Crystal record: BaB2SiO6 (R-3)

BaB2SiO6 was derived from CaB2SiO6 (R-3) by replacing Ca by Ba.

Method
r2SCAN: meta-GGA DFT (VASP), gave the structure
HSE06: hybrid DFT (VASP), at the r2SCAN geometry

Computing times, on virtual CPUs of a shared Intel Xeon server
Method | k-points | One run
r2SCAN (VASP) | 7×7×7 | 6.4 min on 1 CPU
rSCAN (VASP) | 7×7×7 | 8.1 min on 1 CPU
TM (VASP) | 7×7×7 | 3.8 min on 2 CPUs
r2SCAN50 (VASP) | 4×4×4 | 7.3 min on 16 CPUs
HSE06 (VASP) | 4×4×4 | 6.3 min on 16 CPUs
HSE06+BSE (VASP) | 5×5×5 | 12 min on 16 CPUs
One run is the wall time to compute the 10-atom cell from scratch, at fixed geometry with those k-points, plus any analysis of its bands, orbitals and charges, which differs between methods. The time of a method with +BSE in its name includes its semilocal bands and screening, but not the run whose gap it borrows.

For the thermal conductivity, force constants were fitted to randomly displaced supercells, with k-meshes of their own, for the phonons' Boltzmann equation with three-phonon, four-phonon and isotope scattering. The crystal is perfect, ordered and at its 0 K volume, and conduction and scattering by electrons are left out. With r2SCAN or PBEsol, half of about 90 measured crystals came within a fifth and nine in ten within a factor of 2, not counting the softest and most anharmonic, for which no value is given. Heat that tunnels between modes is added, by Wigner's formula. Where no program gave Born charges under r2SCAN, PBEsol's were used, which in eleven tests changed a value by up to 4%. A learned potential lacks long-range dipole forces, and is typically 10 to 25% from DFT.

Structure
The crystal is trigonal (R-3). Its primitive cell in JSON:
{"lattice_angstrom": [[2.3828, 1.3757, 5.6052], [-2.3828, 1.3757, 5.6052], [0.0, -2.7514, 5.6052]], "species": ["B", "B", "O", "O", "O", "O", "O", "O", "Si", "Ba"], "fractional": [[0.7766, 0.7766, 0.7766], [0.2234, 0.2234, 0.2234], [0.5441, 0.6745, 0.0951], [0.4559, 0.3255, 0.9049], [0.6745, 0.0951, 0.5441], [0.3255, 0.9049, 0.4559], [0.0951, 0.5441, 0.6745], [0.9049, 0.4559, 0.3255], [0.5, 0.5, 0.5], [0.0, 0.0, 0.0]]}

Properties
Method | Band gap (eV) | Formation energy (eV/atom) | Volume per atom (Å³) | Mean lattice thermal conductivity at 300 K (W/(m K))
r2SCAN | 5.48 | −2.910 | 11.02 | 7.9
HSE06 | 6.67 | n/a | n/a | n/a

In r2SCAN the gap is nearly direct; the valence edge is mainly O p. r2SCAN50 typically makes a semiconductor's gap 2.2 eV too wide. The hybrid r2SCAN50 in the program VASP disagrees on the band gap, giving 10.15 eV. The machine-learned potential PET-MAD-S 1.6 disagrees on the mean lattice thermal conductivity at 300 K, giving 5.4 W/(m K). Excitons were added by the Bethe-Salpeter equation (HSE06+BSE, in VASP), on PBEsol bands moved rigidly to the gap of HSE06. In tests, such excitons' binding energies lay up to 35% above those of published calculations. The ions are held still. In a polar crystal their screening weakens the real binding, at times severalfold if it is well under 1 eV. The equation's k-mesh and limited bands can put its refractive index 5% off, or 10% near the absorption edge. HSE06's gap is often 1 to 3 eV too narrow in a wide-gap crystal, and about 1 eV in a thin film, which puts the excitons too low by as much, and an index up to 15% too high. In HSE06+BSE, the lowest direct exciton's binding energy is 1.19 eV and the mean refractive index at 589 nm is 1.82. The binding energy counts from the smallest direct gap, and that exciton is dark or weak.

Stability
At 0 K, r2SCAN finds no imaginary vibration at the zone centre.